Relaxed structures: Cs2PdTe2

In Cs2PdTe2, one Pd atom in 8 was replaced by Ga or Au. All runs used one cell of 40 atoms, in which the atoms and the lattice relaxed.

Cs2PdTe2 (Pbam), relaxed in optPBE-vdW (VASP):
{"group": "Pbam", "cell": {"a": 7.071, "b": 13.366, "c": 4.152}, "sites": [["Cs", "4g", 0.1142, 0.35, 0], ["Pd", "2a", 0, 0, 0], ["Te", "4h", 0.1527, 0.1019, 0.5]]}

Cs2PdTe2 (Pbam), relaxed in optB88-vdW (CP2K):
{"group": "Pbam", "cell": {"a": 7.04, "b": 13.298, "c": 4.15}, "sites": [["Cs", "4g", 0.1143, 0.35, 0], ["Pd", "2a", 0, 0, 0], ["Te", "4h", 0.1564, 0.1041, 0.5]]}

Ga substituting for Pd in Cs2PdTe2 (Pbam), 1 in 8, relaxed in r2SCAN (our DFT code):
{"group": "P-1", "cell": {"a": 10.805, "b": 10.805, "c": 13.477, "alpha": 90.31, "beta": 90.31, "gamma": 98.26}, "sites": [["Cs", "2i", 0.0608, 0.0608, 0.6443], ["Cs", "2i", 0.0626, 0.5608, 0.8502], ["Cs", "2i", 0.1897, 0.6882, 0.3507], ["Cs", "2i", 0.2034, 0.2034, 0.1572], ["Cs", "2i", 0.3118, 0.8103, 0.6492], ["Cs", "2i", 0.3156, 0.3156, 0.8457], ["Cs", "2i", 0.4392, 0.9374, 0.1498], ["Cs", "2i", 0.4431, 0.4432, 0.3538], ["Ga", "1a", 0, 0, 0], ["Pd", "1e", 0.5, 0.5, 0], ["Pd", "1f", 0.5, 0, 0.5], ["Pd", "1g", 0, 0.5, 0.5], ["Pd", "2i", 0.2464, 0.7536, 0.0001], ["Pd", "2i", 0.2507, 0.2507, 0.4981], ["Te", "2i", 0.0442, 0.7963, 0.1043], ["Te", "2i", 0.048, 0.2991, 0.3986], ["Te", "2i", 0.202, 0.4519, 0.5991], ["Te", "2i", 0.2036, 0.9557, 0.8959], ["Te", "2i", 0.299, 0.048, 0.3987], ["Te", "2i", 0.3012, 0.5502, 0.1022], ["Te", "2i", 0.4497, 0.6988, 0.8978], ["Te", "2i", 0.4519, 0.2019, 0.5991]]}

Ga substituting for Pd in Cs2PdTe2 (Pbam), 1 in 8, relaxed in PBEsol (our DFT code) (doubtful: it relaxed to a cell whose proportions differ from the given one's by over 8%):
{"group": "P-1", "cell": {"a": 10.661, "b": 10.663, "c": 13.173, "alpha": 90.3, "beta": 90.3, "gamma": 98.95}, "sites": [["Cs", "2i", 0.0591, 0.0589, 0.6443], ["Cs", "2i", 0.0606, 0.5591, 0.8486], ["Cs", "2i", 0.1919, 0.6903, 0.3518], ["Cs", "2i", 0.2048, 0.205, 0.1555], ["Cs", "2i", 0.3099, 0.8079, 0.6482], ["Cs", "2i", 0.3139, 0.3138, 0.8447], ["Cs", "2i", 0.4408, 0.9395, 0.1514], ["Cs", "2i", 0.4445, 0.4446, 0.3535], ["Ga", "1a", 0, 0, 0], ["Pd", "1e", 0.5, 0.5, 0], ["Pd", "1f", 0.5, 0, 0.5], ["Pd", "1g", 0, 0.5, 0.5], ["Pd", "2i", 0.2462, 0.7538, 0], ["Pd", "2i", 0.2508, 0.2508, 0.498], ["Te", "2i", 0.0454, 0.7954, 0.1061], ["Te", "2i", 0.0488, 0.2991, 0.3972], ["Te", "2i", 0.2024, 0.4519, 0.6], ["Te", "2i", 0.2047, 0.9546, 0.8938], ["Te", "2i", 0.2991, 0.0488, 0.3972], ["Te", "2i", 0.3015, 0.5519, 0.103], ["Te", "2i", 0.4482, 0.6984, 0.8969], ["Te", "2i", 0.4519, 0.2024, 0.6]]}

Ga substituting for Pd in Cs2PdTe2 (Pbam), 1 in 8, relaxed in optPBE-vdW (VASP):
{"group": "C2/m", "cell": {"a": 14.308, "b": 16.561, "c": 13.397, "beta": 90.47}, "sites": [["Cs", "4i", 0.0559, 0.5, 0.6471], ["Cs", "4i", 0.0597, 0, 0.645], ["Cs", "4i", 0.1863, 0.5, 0.1547], ["Cs", "4i", 0.2036, 0, 0.1563], ["Cs", "8j", 0.0592, 0.2509, 0.6485], ["Cs", "8j", 0.19, 0.2507, 0.1512], ["Ga", "2a", 0, 0, 0], ["Pd", "2b", 0, 0.5, 0], ["Pd", "4f", 0.25, 0.25, 0.5], ["Pd", "4g", 0, 0.2465, 0], ["Pd", "4i", 0.2494, 0.5, 0.5022], ["Te", "8j", 0.0762, 0.3753, 0.8979], ["Te", "8j", 0.0822, 0.1251, 0.8954], ["Te", "8j", 0.1709, 0.3753, 0.401], ["Te", "8j", 0.1713, 0.1253, 0.3983]]}

Ga substituting for Pd in Cs2PdTe2 (Pbam), 1 in 8, relaxed in HSE06 (our DFT code):
{"group": "P-1", "cell": {"a": 10.862, "b": 10.863, "c": 13.361, "alpha": 90.33, "beta": 90.33, "gamma": 97.39}, "sites": [["Cs", "2i", 0.0591, 0.0591, 0.6459], ["Cs", "2i", 0.0615, 0.5597, 0.8494], ["Cs", "2i", 0.1917, 0.6902, 0.3498], ["Cs", "2i", 0.2063, 0.2063, 0.1581], ["Cs", "2i", 0.3098, 0.8083, 0.6502], ["Cs", "2i", 0.3145, 0.3145, 0.8443], ["Cs", "2i", 0.4403, 0.9385, 0.1507], ["Cs", "2i", 0.4455, 0.4455, 0.3528], ["Ga", "1a", 0, 0, 0], ["Pd", "1e", 0.5, 0.5, 0], ["Pd", "1f", 0.5, 0, 0.5], ["Pd", "1g", 0, 0.5, 0.5], ["Pd", "2i", 0.2468, 0.7532, 0], ["Pd", "2i", 0.2506, 0.2506, 0.498], ["Te", "2i", 0.0422, 0.7943, 0.1015], ["Te", "2i", 0.0469, 0.2978, 0.4013], ["Te", "2i", 0.2032, 0.4531, 0.5962], ["Te", "2i", 0.2057, 0.9578, 0.8986], ["Te", "2i", 0.2978, 0.0469, 0.4013], ["Te", "2i", 0.3008, 0.5498, 0.1003], ["Te", "2i", 0.4502, 0.6992, 0.8997], ["Te", "2i", 0.4532, 0.2032, 0.5962]]}

Ga substituting for Pd in Cs2PdTe2 (Pbam), 1 in 8, relaxed in optB88-vdW (CP2K):
{"group": "P-1", "cell": {"a": 10.941, "b": 10.942, "c": 13.263, "alpha": 90.26, "beta": 90.26, "gamma": 98.41}, "sites": [["Cs", "2i", 0.0596, 0.0595, 0.6464], ["Cs", "2i", 0.0603, 0.5596, 0.8481], ["Cs", "2i", 0.1915, 0.6899, 0.3517], ["Cs", "2i", 0.203, 0.2031, 0.1554], ["Cs", "2i", 0.3102, 0.8085, 0.6484], ["Cs", "2i", 0.3126, 0.3126, 0.8458], ["Cs", "2i", 0.4403, 0.9398, 0.1518], ["Cs", "2i", 0.4439, 0.444, 0.3529], ["Ga", "1a", 0, 0, 0], ["Pd", "1e", 0.5, 0.5, 0], ["Pd", "1f", 0.5, 0, 0.5], ["Pd", "1g", 0, 0.5, 0.5], ["Pd", "2i", 0.2472, 0.7528, 0.9999], ["Pd", "2i", 0.2505, 0.2505, 0.4982], ["Te", "2i", 0.0413, 0.7895, 0.105], ["Te", "2i", 0.0435, 0.2936, 0.397], ["Te", "2i", 0.2069, 0.4563, 0.6009], ["Te", "2i", 0.2106, 0.9588, 0.8949], ["Te", "2i", 0.2936, 0.0435, 0.397], ["Te", "2i", 0.2966, 0.5464, 0.1037], ["Te", "2i", 0.4537, 0.7033, 0.8962], ["Te", "2i", 0.4564, 0.2069, 0.6008]]}

Au substituting for Pd in Cs2PdTe2 (Pbam), 1 in 8, relaxed in r2SCAN (our DFT code):
{"group": "P-1", "cell": {"a": 10.806, "b": 10.809, "c": 13.463, "alpha": 90.11, "beta": 90.11, "gamma": 98.79}, "sites": [["Au", "1a", 0, 0, 0], ["Cs", "2i", 0.0598, 0.0596, 0.6502], ["Cs", "2i", 0.0612, 0.5619, 0.8484], ["Cs", "2i", 0.1921, 0.6904, 0.3535], ["Cs", "2i", 0.1964, 0.1965, 0.1529], ["Cs", "2i", 0.3095, 0.3094, 0.8506], ["Cs", "2i", 0.3098, 0.8077, 0.6465], ["Cs", "2i", 0.4379, 0.939, 0.1516], ["Cs", "2i", 0.4423, 0.4424, 0.3508], ["Pd", "1e", 0.5, 0.5, 0], ["Pd", "1f", 0.5, 0, 0.5], ["Pd", "1g", 0, 0.5, 0.5], ["Pd", "2i", 0.25, 0.25, 0.4995], ["Pd", "2i", 0.2515, 0.7486, 0], ["Te", "2i", 0.0498, 0.2997, 0.3991], ["Te", "2i", 0.0533, 0.7921, 0.1045], ["Te", "2i", 0.2003, 0.4498, 0.6005], ["Te", "2i", 0.2079, 0.9466, 0.8955], ["Te", "2i", 0.2997, 0.0498, 0.3992], ["Te", "2i", 0.2998, 0.5512, 0.1022], ["Te", "2i", 0.4489, 0.7002, 0.8978], ["Te", "2i", 0.4498, 0.2003, 0.6005]]}

Au substituting for Pd in Cs2PdTe2 (Pbam), 1 in 8, relaxed in PBEsol (our DFT code) (doubtful: it relaxed to a cell whose proportions differ from the given one's by over 8%):
{"group": "P-1", "cell": {"a": 10.662, "b": 10.667, "c": 13.167, "alpha": 90.11, "beta": 90.12, "gamma": 99.6}, "sites": [["Au", "1a", 0, 0, 0], ["Cs", "2i", 0.0578, 0.0576, 0.6505], ["Cs", "2i", 0.0591, 0.5599, 0.848], ["Cs", "2i", 0.1945, 0.6926, 0.3537], ["Cs", "2i", 0.1986, 0.1989, 0.1535], ["Cs", "2i", 0.3076, 0.8053, 0.6463], ["Cs", "2i", 0.3078, 0.3076, 0.8503], ["Cs", "2i", 0.4399, 0.9411, 0.152], ["Cs", "2i", 0.4444, 0.4446, 0.3503], ["Pd", "1e", 0.5, 0.5, 0], ["Pd", "1f", 0.5, 0, 0.5], ["Pd", "1g", 0, 0.5, 0.5], ["Pd", "2i", 0.25, 0.25, 0.4994], ["Pd", "2i", 0.2512, 0.7488, 0], ["Te", "2i", 0.0502, 0.3002, 0.398], ["Te", "2i", 0.054, 0.7928, 0.106], ["Te", "2i", 0.1998, 0.4492, 0.6017], ["Te", "2i", 0.2073, 0.9459, 0.894], ["Te", "2i", 0.3001, 0.0503, 0.398], ["Te", "2i", 0.3004, 0.5521, 0.1037], ["Te", "2i", 0.448, 0.6995, 0.8963], ["Te", "2i", 0.4493, 0.1998, 0.6017]]}

Au substituting for Pd in Cs2PdTe2 (Pbam), 1 in 8, relaxed in optPBE-vdW (VASP):
{"group": "P-1", "cell": {"a": 10.931, "b": 10.935, "c": 13.412, "alpha": 90.12, "beta": 90.12, "gamma": 99.01}, "sites": [["Au", "1a", 0, 0, 0], ["Cs", "2i", 0.0585, 0.0584, 0.6508], ["Cs", "2i", 0.0594, 0.5606, 0.8482], ["Cs", "2i", 0.194, 0.6919, 0.3534], ["Cs", "2i", 0.1974, 0.1975, 0.1529], ["Cs", "2i", 0.3079, 0.3078, 0.8504], ["Cs", "2i", 0.3082, 0.8059, 0.6465], ["Cs", "2i", 0.4393, 0.9408, 0.1517], ["Cs", "2i", 0.4436, 0.4437, 0.3505], ["Pd", "1e", 0.5, 0.5, 0], ["Pd", "1f", 0.5, 0, 0.5], ["Pd", "1g", 0, 0.5, 0.5], ["Pd", "2i", 0.25, 0.2499, 0.4995], ["Pd", "2i", 0.2516, 0.7484, 0], ["Te", "2i", 0.048, 0.2979, 0.3988], ["Te", "2i", 0.052, 0.7898, 0.1049], ["Te", "2i", 0.2019, 0.4513, 0.6011], ["Te", "2i", 0.2102, 0.948, 0.895], ["Te", "2i", 0.2979, 0.0481, 0.3987], ["Te", "2i", 0.2983, 0.5495, 0.1028], ["Te", "2i", 0.4505, 0.7017, 0.8972], ["Te", "2i", 0.4513, 0.2018, 0.6011]]}

Au substituting for Pd in Cs2PdTe2 (Pbam), 1 in 8, relaxed in HSE06 (our DFT code):
{"group": "P-1", "cell": {"a": 10.846, "b": 10.85, "c": 13.391, "alpha": 90.1, "beta": 90.11, "gamma": 98.19}, "sites": [["Au", "1a", 0, 0, 0], ["Cs", "2i", 0.0576, 0.0574, 0.6515], ["Cs", "2i", 0.0587, 0.5601, 0.8473], ["Cs", "2i", 0.1942, 0.6923, 0.3523], ["Cs", "2i", 0.1984, 0.1986, 0.154], ["Cs", "2i", 0.307, 0.3068, 0.8493], ["Cs", "2i", 0.3079, 0.8057, 0.6477], ["Cs", "2i", 0.4397, 0.9415, 0.1527], ["Cs", "2i", 0.4448, 0.4449, 0.3501], ["Pd", "1e", 0.5, 0.5, 0], ["Pd", "1f", 0.5, 0, 0.5], ["Pd", "1g", 0, 0.5, 0.5], ["Pd", "2i", 0.25, 0.25, 0.4996], ["Pd", "2i", 0.2521, 0.7479, 0], ["Te", "2i", 0.0493, 0.2993, 0.4012], ["Te", "2i", 0.0534, 0.791, 0.1026], ["Te", "2i", 0.2008, 0.4504, 0.5985], ["Te", "2i", 0.2091, 0.9465, 0.8974], ["Te", "2i", 0.2992, 0.0494, 0.4012], ["Te", "2i", 0.3002, 0.5504, 0.1003], ["Te", "2i", 0.4497, 0.6997, 0.8997], ["Te", "2i", 0.4504, 0.2008, 0.5985]]}

Au substituting for Pd in Cs2PdTe2 (Pbam), 1 in 8, relaxed in optB88-vdW (CP2K):
{"group": "C2/m", "cell": {"a": 14.148, "b": 16.621, "c": 13.324, "beta": 90.16}, "sites": [["Au", "2a", 0, 0, 0], ["Cs", "4i", 0.0564, 0.5, 0.6495], ["Cs", "4i", 0.058, 0, 0.6509], ["Cs", "4i", 0.1926, 0.5, 0.1493], ["Cs", "4i", 0.1974, 0, 0.1528], ["Cs", "8j", 0.0573, 0.2511, 0.6468], ["Cs", "8j", 0.1901, 0.2493, 0.1517], ["Pd", "2b", 0, 0.5, 0], ["Pd", "4f", 0.25, 0.25, 0.5], ["Pd", "4g", 0, 0.2516, 0], ["Pd", "4i", 0.2497, 0, 0.4996], ["Te", "8j", 0.078, 0.3744, 0.895], ["Te", "8j", 0.0805, 0.1306, 0.8935], ["Te", "8j", 0.1708, 0.125, 0.3968], ["Te", "8j", 0.1718, 0.3753, 0.3966]]}
